Computed properties of CaS2 (Pna21)

This crystal was built from CaO2 (Pna21) by replacing O by S.

HSE06: hybrid DFT (VASP), gave the structure
r2SCAN: meta-GGA DFT (VASP), relaxed for itself
OFR2: meta-GGA DFT (VASP), relaxed for itself
mBJ: DFT with a model potential (VASP), at the HSE06 geometry

Computing times, on virtual CPUs of a shared Intel Xeon server
Method | k-points | One run
HSE06 (VASP) | 2×4×2 | 6.6 min on 16 CPUs
r2SCAN (VASP) | 3×6×4 | 3.5 min on 4 CPUs
OFR2 (VASP) | 3×6×4 | 3.7 min on 2 CPUs
mBJ (VASP) | 3×6×4 | 10 min on 1 CPU
DD-r2SCANH (VASP) | 2×3×2 | 3 min on 12 CPUs
HSE06+BSE (VASP) | 3×6×4 | 37 min on 16 CPUs
One run is the wall time to compute the 12-atom cell from scratch, at fixed geometry with those k-points, plus any analysis of its bands, orbitals and charges, which differs between methods. One run of DD-r2SCANH (VASP) leaves out the run for its permittivity. Semilocal runs correct the energies, forces and stresses of HSE06 (VASP) for a coarse k-mesh, and a single run's time leaves them out. The time of a method with +BSE in its name includes its semilocal bands and screening, but not the run whose gap it borrows.

The formation energy's elemental references include the S8 molecule. OFR2 is an orbital-free form of r2SCAN, made for metals, which takes the density's Laplacian in place of the kinetic energy density. OFR2 typically makes a semiconductor's gap 1.0 eV too narrow. The HSE06 k-mesh is coarse, which can put its gap about 0.05 eV off.

Property | Method and value
Band gap (eV) | HSE06 gives 3.27, r2SCAN gives 2.48, OFR2 gives 2.18, mBJ gives 3.11
Formation energy (eV/atom) | HSE06 gives −1.422, r2SCAN gives −1.546, OFR2 gives −1.470
Volume per atom (Å³) | HSE06 gives 22.81, r2SCAN gives 22.74, OFR2 gives 21.94
Harmonic-mean electron mass (m_e) | HSE06 gives 0.736, r2SCAN gives 0.775, OFR2 gives 0.738, mBJ gives 0.942

In HSE06 the gap is nearly direct. The machine-learned potential SevenNet-0 has no result, as it relaxes the crystal to another structure. Excitons were added by the Bethe-Salpeter equation (HSE06+BSE, in VASP), on r2SCAN bands moved rigidly to the gap of HSE06. In tests, such excitons' binding energies lay 10 to 90% above those of published calculations. The ions are held still. In a polar crystal their screening weakens the real binding, at times severalfold if it is well under 1 eV. The equation's k-mesh and limited bands can put its refractive index 5% off, or 10% near the absorption edge. HSE06's gap is often 1 to 3 eV too narrow in a wide-gap crystal, and about 1 eV in a thin film, which puts the excitons too low by as much, and an index up to 15% too high. In HSE06+BSE, the lowest direct exciton's binding energy is 0.44 eV and the mean refractive index at 589 nm is 2.63. The binding energy counts from the smallest direct gap, and that exciton is dark or weak.

The crystal is orthorhombic (Pna21). Its primitive cell in POSCAR format:
CaS2
1.0
8.5738 0 0
0 4.3559 0
0 0 7.3307
S Ca
8 4
Direct
0.0799 0.3686 0.3826
0.9201 0.6314 0.8826
0.4201 0.8686 0.8826
0.5799 0.1314 0.3826
0.1865 0.1458 0.6039
0.8135 0.8542 0.1039
0.3135 0.6458 0.1039
0.6865 0.3542 0.6039
0.1164 0.1369 0.0009
0.8836 0.8631 0.5009
0.3836 0.6369 0.5009
0.6164 0.3631 0.0009

Ca has 8 S at 2.83 to 2.99 Å.